Relaxed structures: AgInCuSn

Films of AgInCuSn with (100) faces were cut to different thicknesses. Each has the bulk's composition, and bare surfaces. Indices refer to the conventional cell of the ordered crystal (Pmn21). The in-plane lattice was held at the bulk's, and all atoms relaxed.

The (100) surface of AgInCuSn (Pmn21), 4.1 Å film, relaxed in PBEsol (GPAW):
8
Lattice="5.3402 0 0 0 7.2195 0 0 0 15.0567" pbc="T T F"
In 3.917 0.227 6.372
Ag 1.556 1.965 6.474
Cu 0.197 5.351 6.612
Sn 4.028 3.287 6.659
Cu 5.143 1.741 8.445
Sn 1.312 6.897 8.398
Ag 3.784 5.575 8.583
In 1.423 3.837 8.685

The (100) surface of AgInCuSn (Pmn21), 6.2 Å film, relaxed in PBEsol (GPAW):
12
Lattice="5.3402 0 0 0 7.2195 0 0 0 17.1133" pbc="T T F"
In 4 0.274 6.219
Ag 1.519 1.777 6.608
Cu 0.176 5.376 6.685
Sn 3.959 3.304 6.865
Cu 5.066 1.665 8.557
In 1.445 3.877 8.557
Ag 3.769 5.791 8.557
Sn 1.328 6.913 8.557
Sn 3.959 3.304 10.248
Cu 0.176 5.376 10.429
Ag 1.519 1.777 10.505
In 4 0.274 10.894
